Computed properties of La4PdPt7Ag2Ga6 (I-42m)

La4PdPt7Ag2Ga6 was built from La2Pd4AgGa3 (P-4m2) by replacing 87.5% of the Pd by Pt in an ordered pattern.

Our DFT code relaxed the cell in PBEsol, with our DFT code's soft PAW datasets, plane waves to 420 eV, Gaussian smearing of 0.1 eV. That geometry also served for the hybrid HSE06 (our DFT code). A copy was also relaxed with the machine-learned potential PET-OMat-S.

Computing times, on virtual CPUs of a shared AMD EPYC server
Method | k-points | One run
PBEsol (our DFT code) | 5×5×5 | 2.1 min on 1 CPU
r2SCAN (VASP) | 5×5×5 | not given
mBEEF (VASP) | 5×5×5 | not given
HSE06 (our DFT code) | 5×5×5 | 90 s on 16 CPUs
PET-OMat-S | n/a | under 1 s on 1 CPU
One run is the wall time to compute the 20-atom cell from scratch, at fixed geometry with those k-points, plus any analysis of its bands, orbitals and charges, which differs between methods.

HSE06 tends to make a metal's bands too wide and its moments too large, so a GGA is often nearer to measurement. The density of states is a broadened average over interpolated bands, and can be 20% or more from the value at the Fermi level itself.

The crystal is tetragonal (I-42m). Its primitive cell in extended XYZ format, in Å:
20
Lattice="-4.1114 4.1114 0 -4.1114 -4.1114 0 4.1114 0 11.4027" pbc="T T T"
Ga 0 0 5.701
Ga -4.111 0 5.701
Ga 0.003 2.056 9.959
Ga -0.003 -2.056 9.959
Ga -6.167 -0.003 1.444
Ga -2.056 0.003 1.444
Pt 0 0 0
Pt -4.111 0 0
Pt -2.056 -2.056 0
Pt 0.006 2.056 7.476
Pt -0.006 -2.056 7.476
Pt -6.167 -0.006 3.927
Pt -2.056 0.006 3.927
Pd -2.056 2.056 0
Ag -2.056 -2.056 5.696
Ag -2.056 2.056 5.707
La -4.104 -2.056 2.901
La -4.119 2.056 2.901
La 2.056 -0.007 8.502
La -2.056 0.007 8.502

Method | Formation energy (eV/atom) | Volume per atom (Å³) | Bulk modulus (GPa) | Density of states within 0.4 eV of E_F (states/eV per atom)
PBEsol | −0.844 | 19.27 | n/a | 0.54
HSE06 | n/a | n/a | n/a | 0.42
PET-OMat-S | −0.864 | 20.18 | 104 | n/a

It has no band gap in PBEsol. It has none in HSE06 either.

At 0 K, PET-OMat-S finds no imaginary vibration in a supercell of 80 atoms. Its PBEsol energy of mixing from La2Pd4AgGa3 and La2Pt4AgGa3 in the P-4m2 structure is −4 meV/atom.